Relaxed structures: Cu2O

Shear strain was applied to Cu2O between [001] and [110]. The strain is the decrease of the right angle between them, in hundredths of a radian. Only the atoms relaxed in the strained cells.

Cu2O (Pn-3m), +1.5% shear strain between [001] and [110], relaxed in PBE (VASP):
{"group": "C2/m", "cell": {"a": 6.093, "b": 6.093, "c": 4.309, "beta": 90.86}, "sites": [["Cu", "2c", 0, 0, 0.5], ["Cu", "2d", 0, 0.5, 0.5], ["Cu", "4e", 0.25, 0.25, 0], ["O", "4i", 0.2476, 0, 0.25]]}

Cu2O (Pn-3m), +3% shear strain between [001] and [110], relaxed in PBE (VASP):
{"group": "C2/m", "cell": {"a": 6.094, "b": 6.093, "c": 4.309, "beta": 91.72}, "sites": [["Cu", "2a", 0, 0, 0], ["Cu", "2b", 0, 0.5, 0], ["Cu", "4f", 0.25, 0.25, 0.5], ["O", "4i", 0.2452, 0.5, 0.7498]]}
